Relaxed structures: MoGe2

Biaxial strain was applied to MoGe2 in the (001) plane. Positive strain is tensile. The atoms and the rest of the lattice relaxed, so that the only stress is the imposed one.

MoGe2 (Pnma), -3% biaxial strain in the (001) plane, relaxed in PBEsol (GPAW):
{"group": "Pnma", "cell": {"a": 6.132, "b": 3.332, "c": 8.7}, "sites": [["Ge", "4c", 0.0612, 0.75, 0.633], ["Ge", "4c", 0.1386, 0.75, 0.0425], ["Mo", "4c", 0.2466, 0.25, 0.8276]]}

MoGe2 (Pnma), -1.5% biaxial strain in the (001) plane, relaxed in PBEsol (GPAW):
{"group": "Pnma", "cell": {"a": 6.227, "b": 3.383, "c": 8.622}, "sites": [["Ge", "4c", 0.0613, 0.75, 0.6327], ["Ge", "4c", 0.1373, 0.75, 0.0419], ["Mo", "4c", 0.248, 0.25, 0.8281]]}

MoGe2 (Pnma), +1.5% biaxial strain in the (001) plane, relaxed in PBEsol (GPAW):
{"group": "Pnma", "cell": {"a": 6.417, "b": 3.486, "c": 8.484}, "sites": [["Ge", "4c", 0.061, 0.75, 0.6323], ["Ge", "4c", 0.1352, 0.75, 0.0405], ["Mo", "4c", 0.2499, 0.25, 0.8292]]}

MoGe2 (Pnma), +3% biaxial strain in the (001) plane, relaxed in PBEsol (GPAW):
{"group": "Pnma", "cell": {"a": 6.512, "b": 3.538, "c": 8.421}, "sites": [["Ge", "4c", 0.0607, 0.75, 0.6322], ["Ge", "4c", 0.1341, 0.75, 0.0399], ["Mo", "4c", 0.2494, 0.75, 0.3298]]}

MoGe2 (Pnma), +3% biaxial strain in the (001) plane, other dimensions held, relaxed in PBEsol (GPAW):
{"group": "Pnma", "cell": {"a": 6.512, "b": 3.538, "c": 8.55}, "sites": [["Ge", "4c", 0.0608, 0.75, 0.6328], ["Ge", "4c", 0.135, 0.75, 0.0404], ["Mo", "4c", 0.25, 0.75, 0.3297]]}
